ZnTaVO6 (P1)

This crystal was derived from ZnV2O6 (C2) by replacing 50% of the V by Ta in an ordered pattern.

PBEsol: plane-wave DFT (our DFT code), gave the structure
HSE06: hybrid DFT (our DFT code), relaxed for itself
MACE-MPA-0: machine-learned potential, relaxed for itself

Computing times, on virtual CPUs of a shared AMD EPYC server
Method | k-points | One run
PBEsol (our DFT code) | 7×7×4 | 79 s on 1 CPU
RS-DDH (our DFT code) | 4×4×2 | 74 s on 1 CPU
HSE06 (our DFT code) | 4×4×3 | 90 s on 1 CPU
MACE-MPA-0 | n/a | under 1 s on 1 CPU
One run is the wall time to compute the 9-atom cell from scratch, at fixed geometry with those k-points, plus any analysis of its bands, orbitals and charges, which differs between methods. One run of RS-DDH (our DFT code) leaves out the run for its permittivity. Semilocal runs correct the energies, forces and stresses of HSE06 (our DFT code) for a coarse k-mesh, and a single run's time leaves them out.

The HSE06 k-mesh is coarse, which can put its gap about 0.05 eV off.

The crystal is triclinic, P1 (No. 1), with a = 3.738 Å, b = 5.317 Å, c = 6.834 Å, α = 83.9°, β = 89.2°, γ = 71.5°. Its sites are O (0.933, 0.137, 0.221), (0.098, 0.840, 0.773), (0.323, 0.308, 0.872), (0.653, 0.717, 0.111), (0.264, 0.476, 0.405), (0.735, 0.529, 0.612); Ta (0.774, 0.459, 0.315); V (0.221, 0.545, 0.689); Zn (0.208, 0.989, 0.003). Ta has 5 O at 1.80 to 2.09 Å; V has 5 O at 1.64 to 2.01 Å; Zn has 4 O at 1.90 to 2.00 Å.

At 0 K, PBEsol finds no imaginary vibration at the zone centre.

Property | PBEsol | HSE06 | MACE-MPA-0
Band gap (eV) | 2.57 | 4.32 | n/a
Formation energy (eV/atom) | −2.305 | −2.372 | n/a
Volume per atom (Å³) | 14.23 | 14.49 | 15.75
Mean static permittivity | 11.5 | n/a | n/a
Bulk modulus (GPa) | 28 | 34 | 41
Long-wavelength refractive index | 2.01 | n/a | n/a

In PBEsol the gap is nearly direct; the valence edge is mainly O p; the conduction edge is mainly V d. LDA in the program VASP has no result, as its relaxation didn't settle in 14 steps. Local-orbital WC in the program SIESTA has no result, as its relaxation didn't settle in 14 steps.